Relaxed structures: Y3PTe2

Films of Y3PTe2 with (10-10) faces were cut to different thicknesses. Each has the bulk's composition, and bare surfaces. Indices refer to the conventional cell of the ordered crystal (P-3m1). The in-plane lattice was held at the bulk's, and all atoms relaxed.

Y3PTe2 (P-3m1), relaxed in r2SCAN+SOC:
{"group": "P-3m1", "cell": {"a": 4.189, "c": 10.698}, "sites": [["P", "1b", 0, 0, 0.5], ["Te", "2d", "1/3", "2/3", 0.8241], ["Y", "1a", 0, 0, 0], ["Y", "2d", "1/3", "2/3", 0.3664]]}

The (10-10) surface of Y3PTe2 (P-3m1), 3.6 Å film, relaxed in r2SCAN:
6
Lattice="4.1889 0 0 0 10.6968 0 0 0 15.3829" pbc="T T F"
Te 0 9.538 5.835
Y 0 7.173 7.583
Y 2.094 0 7.691
P 2.094 5.348 7.691
Y 0 3.524 7.8
Te 0 1.159 9.548

The (10-10) surface of Y3PTe2 (P-3m1), 3.6 Å film, relaxed in PBEsol:
6
Lattice="4.1272 0 0 0 10.5658 0 0 0 15.3829" pbc="T T F"
Te 0 9.432 5.833
Y 0 7.096 7.599
Y 2.064 0 7.691
P 2.064 5.283 7.691
Y 0 3.469 7.784
Te 0 1.133 9.55

The (10-10) surface of Y3PTe2 (P-3m1), 3.6 Å film, relaxed in r2SCAN+SOC:
6
Lattice="4.1883 0 0 0 10.6991 0 0 0 15.3829" pbc="T T F"
Te 0 9.54 5.835
Y 0 7.172 7.581
Y 2.094 0 7.691
P 2.094 5.35 7.691
Y 0 3.527 7.801
Te 0 1.159 9.548

The (10-10) surface of Y3PTe2 (P-3m1), 7.1 Å film, relaxed in r2SCAN:
12
Lattice="4.1889 0 0 0 10.6968 0 0 0 18.9572" pbc="T T F"
Te 0 8.911 6.252
Y 0 3.685 6.828
Y 2.094 10.653 7.421
P 2.094 5.173 7.754
Y 0 6.879 8.683
Te 0 1.728 9.018
Te 2.094 8.969 9.939
Y 2.094 3.818 10.274
P 0 5.524 11.203
Y 0 0.044 11.537
Y 2.094 7.011 12.129
Te 2.094 1.786 12.705

The (10-10) surface of Y3PTe2 (P-3m1), 7.1 Å film, relaxed in PBEsol:
12
Lattice="4.1272 0 0 0 10.5658 0 0 0 18.9572" pbc="T T F"
Te 0 8.727 6.302
Y 0 3.789 6.853
Y 2.064 10.392 7.545
P 2.064 5.216 7.743
Y 0 6.816 8.792
Te 0 1.729 8.905
Te 2.064 8.837 10.052
Y 2.064 3.75 10.165
P 0 5.349 11.214
Y 0 0.174 11.413
Y 2.064 6.776 12.104
Te 2.064 1.839 12.655

The (10-10) surface of Y3PTe2 (P-3m1), 7.1 Å film, relaxed in r2SCAN+SOC:
12
Lattice="4.1883 0 0 0 10.6991 0 0 0 18.9572" pbc="T T F"
Te 0 8.914 6.252
Y 0 3.689 6.83
Y 2.094 10.654 7.423
P 2.094 5.176 7.753
Y 0 6.88 8.684
Te 0 1.729 9.017
Te 2.094 8.97 9.94
Y 2.094 3.82 10.273
P 0 5.523 11.204
Y 0 0.045 11.534
Y 2.094 7.01 12.128
Te 2.094 1.785 12.705

The (10-10) surface of Y3PTe2 (P-3m1), 10.7 Å film, relaxed in r2SCAN:
18
Lattice="4.1889 0 0 0 10.6968 0 0 0 22.5315" pbc="T T F"
Te 0 8.824 6.271
Y 0 3.831 6.742
Y 2.094 10.548 7.417
P 2.094 5.262 7.695
Te 0 1.786 8.85
Y 0 6.827 8.814
Te 2.094 8.874 9.969
Y 2.094 3.853 10.139
Y 0 0 11.266
P 0 5.348 11.266
Y 2.094 6.844 12.392
Te 2.094 1.823 12.563
Y 0 3.869 13.718
Te 0 8.911 13.682
P 2.094 5.434 14.836
Y 2.094 0.149 15.115
Y 0 6.866 15.79
Te 0 1.873 16.26

The (10-10) surface of Y3PTe2 (P-3m1), 10.7 Å film, relaxed in PBEsol:
18
Lattice="4.1272 0 0 0 10.5658 0 0 0 22.5315" pbc="T T F"
Te 0 8.675 6.338
Y 0 3.843 6.817
Y 2.064 10.342 7.559
P 2.064 5.252 7.732
Te 0 1.766 8.847
Y 0 6.763 8.886
Te 2.064 8.733 10.037
Y 2.064 3.807 10.14
Y 0 0 11.266
P 0 5.283 11.266
Y 2.064 6.759 12.392
Te 2.064 1.833 12.495
Y 0 3.803 13.646
Te 0 8.8 13.685
P 2.064 5.314 14.799
Y 2.064 0.224 14.972
Y 0 6.723 15.714
Te 0 1.891 16.193

The (10-10) surface of Y3PTe2 (P-3m1), 10.7 Å film, relaxed in r2SCAN+SOC:
18
Lattice="4.1883 0 0 0 10.6991 0 0 0 22.5315" pbc="T T F"
Te 0 8.827 6.271
Y 0 3.832 6.743
Y 2.094 10.55 7.42
P 2.094 5.265 7.695
Te 0 1.785 8.849
Y 0 6.829 8.814
Te 2.094 8.875 9.97
Y 2.094 3.854 10.139
Y 0 0 11.266
P 0 5.35 11.266
Y 2.094 6.845 12.393
Te 2.094 1.824 12.561
Y 0 3.87 13.718
Te 0 8.914 13.682
P 2.094 5.434 14.836
Y 2.094 0.15 15.112
Y 0 6.868 15.789
Te 0 1.872 16.26

The (10-10) surface of Y3PTe2 (P-3m1), 14.3 Å film, relaxed in r2SCAN:
24
Lattice="4.1889 0 0 0 10.6968 0 0 0 26.1058" pbc="T T F"
Te 0 8.835 6.257
Y 0 3.812 6.695
Y 2.094 10.577 7.385
P 2.094 5.266 7.646
Te 0 1.788 8.82
Y 0 6.829 8.758
Te 2.094 8.867 9.967
Y 2.094 3.849 10.08
Y 0 0.02 11.226
P 0 5.362 11.22
Y 2.094 6.771 12.443
Te 2.094 1.876 12.498
Te 0 8.821 13.608
Y 0 3.926 13.663
P 2.094 5.335 14.885
Y 2.094 10.677 14.88
Y 0 6.847 16.026
Te 0 1.83 16.139
Y 2.094 3.867 17.348
Te 2.094 8.909 17.286
P 0 5.43 18.46
Y 0 0.119 18.72
Y 2.094 6.885 19.411
Te 2.094 1.862 19.848

The (10-10) surface of Y3PTe2 (P-3m1), 14.3 Å film, relaxed in PBEsol:
24
Lattice="4.1272 0 0 0 10.5658 0 0 0 26.1058" pbc="T T F"
Te 0 8.684 6.348
Y 0 3.836 6.791
Y 2.064 10.373 7.548
P 2.064 5.252 7.715
Te 0 1.776 8.834
Y 0 6.762 8.857
Y 2.064 3.784 10.109
Te 2.064 8.735 10.058
Y 0 0.048 11.238
P 0 5.283 11.248
Te 2.064 1.86 12.517
Y 2.064 6.691 12.454
Te 0 8.705 13.589
Y 0 3.875 13.652
P 2.064 5.283 14.858
Y 2.064 10.518 14.867
Te 0 1.83 16.048
Y 0 6.782 15.997
Y 2.064 3.804 17.248
Te 2.064 8.79 17.272
P 0 5.314 18.391
Y 0 0.193 18.558
Y 2.064 6.73 19.315
Te 2.064 1.882 19.758

The (10-10) surface of Y3PTe2 (P-3m1), 14.3 Å film, relaxed in r2SCAN+SOC:
24
Lattice="4.1883 0 0 0 10.6991 0 0 0 26.1058" pbc="T T F"
Te 0 8.836 6.256
Y 0 3.819 6.697
Y 2.094 10.574 7.391
P 2.094 5.271 7.647
Te 0 1.788 8.816
Y 0 6.833 8.759
Te 2.094 8.866 9.97
Y 2.094 3.851 10.08
Y 0 0.021 11.222
P 0 5.363 11.221
Y 2.094 6.773 12.444
Te 2.094 1.874 12.497
Te 0 8.825 13.608
Y 0 3.926 13.662
P 2.094 5.336 14.885
Y 2.094 10.679 14.884
Y 0 6.848 16.025
Te 0 1.833 16.136
Y 2.094 3.867 17.347
Te 2.094 8.911 17.29
P 0 5.429 18.459
Y 0 0.125 18.715
Y 2.094 6.881 19.409
Te 2.094 1.863 19.849
